Relaxed structures: NpN

The crystal structure of NpN was changed from rocksalt to NiAs type or wurtzite. The composition was held, and the atoms and the lattice relaxed within each structure's symmetry.

NpN (P63/mmc), spin-polarized, unstable to distortion according to a learned potential, relaxed in r2SCAN (VASP) (doubtful):
{"group": "P6_3/mmc", "cell": {"a": 3.532, "c": 5.821}, "sites": [["N", "2c", "1/3", "2/3", 0.25], ["Np", "2a", 0, 0, 0]]}

NpN (P63/mmc), spin-polarized, unstable to distortion according to a learned potential, relaxed in HSE06 (our DFT code) (doubtful):
{"group": "P6_3/mmc", "cell": {"a": 3.54, "c": 5.964}, "sites": [["N", "2c", "1/3", "2/3", 0.25], ["Np", "2a", 0, 0, 0]]}

NpN (P63mc), spin-polarized, relaxed in LDA (our DFT code):
{"group": "P6_3mc", "cell": {"a": 3.672, "c": 5.878}, "sites": [["N", "2b", "1/3", "2/3", 0.3803], ["Np", "2b", "1/3", "2/3", 0.9957]]}

NpN (P63mc), spin-polarized, relaxed in r2SCAN (VASP):
{"group": "P6_3mc", "cell": {"a": 3.815, "c": 6.065}, "sites": [["N", "2b", "1/3", "2/3", 0.379], ["Np", "2b", "1/3", "2/3", 0.997]]}

NpN (P63mc), spin-polarized, relaxed in HSE06 (our DFT code):
{"group": "P6_3mc", "cell": {"a": 3.828, "c": 6.068}, "sites": [["N", "2b", "1/3", "2/3", 0.3796], ["Np", "2b", "1/3", "2/3", 0.9964]]}
